Crystal record: LiBGeS4 (I-4)

This crystal was built from LiBGeO4 (I-4) by replacing O by S.

Method
We optimised the atoms and lattice with plane-wave PBEsol in VASP, keeping the symmetry. We then ran the hybrid HSE06@PBE (GPAW) on the result. For comparison we relaxed it with the machine-learned potential PET-OMat-S+D3(BJ).

Computing times, on virtual CPUs of a shared Intel Xeon server
Method | k-points | One run
PBEsol (VASP) | 7×7×7 | not given
r2SCAN+D3(BJ) (VASP) | 7×7×7 | not given
HSE06@PBE (GPAW) | 4×4×4 | 3.8 min on 2 CPUs
PET-OMat-S+D3(BJ) | n/a | under 1 s on 1 CPU
One run is the wall time to compute the 7-atom cell from scratch, at fixed geometry with those k-points, plus any analysis of its bands, orbitals and charges, which differs between methods.

The formation energy's elemental references include the S8 molecule. For the thermal conductivity, force constants were fitted to randomly displaced supercells, with k-meshes of their own, for the phonons' Boltzmann equation with three-phonon, four-phonon and isotope scattering. The crystal is perfect, ordered and at its 0 K volume, and conduction by electrons is left out. With PBEsol, half of 51 measured crystals came within a fifth and nine in ten within a factor of 1.7, not counting the softest and most anharmonic, for which no value is given. A learned potential lacks long-range dipole forces, and is typically 10 to 25% from DFT.

Structure
data_LiBGeS4
_symmetry_space_group_name_H-M 'I-4'
_symmetry_Int_Tables_number 82
_cell_length_a 5.531
_cell_length_b 5.531
_cell_length_c 8.558
_cell_angle_alpha 90
_cell_angle_beta 90
_cell_angle_gamma 90
loop_
_atom_site_label
_atom_site_fract_x
_atom_site_fract_y
_atom_site_fract_z
Li1 0 0 0.5
B1 0.5 0 0.25
S1 0.2712 0.2028 0.1437
Ge1 0 0 0

Properties
Property | PBEsol | HSE06@PBE | PET-OMat-S+D3(BJ)
Band gap (eV) | 2.53 | 3.57 | n/a
Formation energy (eV/atom) | −0.640 | n/a | n/a
Volume per atom (Å³) | 18.70 | n/a | 18.50
Mean lattice thermal conductivity at 300 K (W/(m K)) | 8.05 | n/a | 7.73

In PBEsol the gap is indirect; the valence edge is mainly S p; the conduction edge is mainly S p and Ge s.

Stability
At 0 K, PBEsol finds no imaginary vibration at the zone centre.